Crystal record: La4SbP2S (P2/m)

This crystal was built from La4AsP2Se (P2/m) by replacing As by Sb, then replacing Se by S.

How was it computed?
The geometry is from r2SCAN (our DFT code, 500 eV cutoff) under symmetry constraints. Values from the hybrid HSE06 (our DFT code) and PBEsol (our DFT code) follow a separate relaxation.

Computing times, on virtual CPUs of a shared AMD EPYC server
Method | k-points | One run
r2SCAN (our DFT code) | 5×8×5 | 81 s on 1 CPU
PBEsol (our DFT code) | 5×8×5 | 54 s on 1 CPU
r2SCAN+SOC (our DFT code) | 5×8×5 | 3.2 min on 2 CPUs
MS0 (VASP) | 5×8×5 | not given
HSE06 (our DFT code) | 4×7×4 | 1.8 min on 4 CPUs
One run is the wall time to compute the 8-atom cell from scratch, at fixed geometry with those k-points, plus any analysis of its bands, orbitals and charges, which differs between methods.

The formation energy's elemental references include orthorhombic P and the S8 molecule. HSE06 tends to make a metal's bands too wide and its moments too large, so a GGA is often nearer to measurement. The density of states is a broadened average over interpolated bands, and can be 20% or more from the value at the Fermi level itself.

What does the calculation predict?
Property | Method and value
Formation energy (eV/atom) | r2SCAN gives −1.912, HSE06 gives −1.877, PBEsol gives −1.654
Volume per atom (Å³) | r2SCAN gives 29.17, HSE06 gives 28.79, PBEsol gives 27.89
Bulk modulus (GPa) | r2SCAN gives 71, HSE06 gives 72, PBEsol gives 74
Density of states at E_F (states/eV per atom) | r2SCAN gives 0.30, HSE06 gives 0.25, PBEsol gives 0.31
Shear modulus (GPa) | r2SCAN gives 42, HSE06 gives 44, PBEsol gives 42
Debye temperature from elasticity (K) | r2SCAN gives 298, HSE06 gives 303, PBEsol gives 295

It has no band gap in r2SCAN, and the states at the Fermi level are mainly La d. It has none in HSE06 either. MS-B86bl in the program VASP has no result, as it failed a test of convergence.

What is known of its stability?
At 0 K, PBEsol finds no imaginary vibration at the zone centre.

Where are the atoms?
Monoclinic, P2/m (No. 10), with a = 7.516 Å, b = 4.347 Å, c = 7.572 Å, β = 109.4°
P 1f (0, 1/2, 1/2), 1g (1/2, 0, 1/2)
Sb 1a (0, 0, 0)
S 1e (1/2, 1/2, 0)
La 2m (0.252, 0, 0.737), 2n (0.262, 1/2, 0.266)